Crystal record: LaAlPAs (Cm)

LaAlPAs was built from InAlPAs (Cm; itself made from InP by substitution) by replacing In by Sb, then replacing Sb by La.

How was it computed?
We optimised the atoms and lattice with plane-wave r2SCAN in VASP, keeping the symmetry. We then ran the hybrid HSE06 (VASP) on the result. For comparison we relaxed it with PBEsol (VASP).

Computing times, on virtual CPUs of a shared AMD EPYC server
Method | k-points | One run
r2SCAN (VASP) | 6×6×4 | not given
PBEsol (VASP) | 6×6×4 | not given
MS2 (GPAW) | 6×6×4 | 32 min on 8 CPUs
SCAN+rVV10 (VASP) | 6×6×4 | not given
B1WC (VASP) | 4×4×2 | not given
HSE06 (VASP) | 4×4×2 | not given
One run is the wall time to compute the 8-atom cell from scratch, at fixed geometry with those k-points, plus any analysis of its bands, orbitals and charges, which differs between methods.

The formation energy's elemental references include orthorhombic P. Optical values are for the mean permittivity over polarisations, from direct transitions, broadened by 0.1 eV or more, and lack excitons, local fields and phonons. They have a k-mesh of their own (10×10×6), which can leave them a few per cent off. For HSE06 they come from the transitions of r2SCAN, all moved by the difference between the direct gaps, which can jump by a few tenths of an eV where that gap changes its k-point or its bands. The onset of absorption is not the band gap. In tests on known crystals, it was typically 23% too low in PBEsol and 8% too low in r2SCAN, but 9% too high with the hybrid HSE06.

What does the calculation predict?
Property | Method and value
Band gap (eV) | r2SCAN gives 0.36, HSE06 gives 0.61, PBEsol gives 0.05
Formation energy (eV/atom) | r2SCAN gives −0.998, PBEsol gives −0.776
Volume per atom (Å³) | r2SCAN gives 26.15, PBEsol gives 25.33
Onset of strong absorption (10 per μm), in eV | r2SCAN gives 1.79, HSE06 gives 1.99, PBEsol gives 1.35

In r2SCAN the gap is indirect; the valence edge is mainly P p and As p.

What is known of its stability?
At 0 K, the machine-learned potential PET-OMat-S+D3(BJ) finds it unstable against strain.

Where are the atoms?
data_LaAlPAs
_symmetry_space_group_name_H-M 'Cm'
_symmetry_Int_Tables_number 8
_cell_length_a 14.406
_cell_length_b 4.141
_cell_length_c 7.154
_cell_angle_alpha 90
_cell_angle_beta 101.37
_cell_angle_gamma 90
loop_
_atom_site_label
_atom_site_fract_x
_atom_site_fract_y
_atom_site_fract_z
Al1 0.4985 0 0.556
Al2 0.7639 0 0.202
P1 0.3567 0 0.3224
P2 0.7829 0 0.8917
As1 0.0337 0 0.7355
As2 0.6144 0 0.3122
La1 0.9747 0 0.1082
La2 0.2253 0 0.6219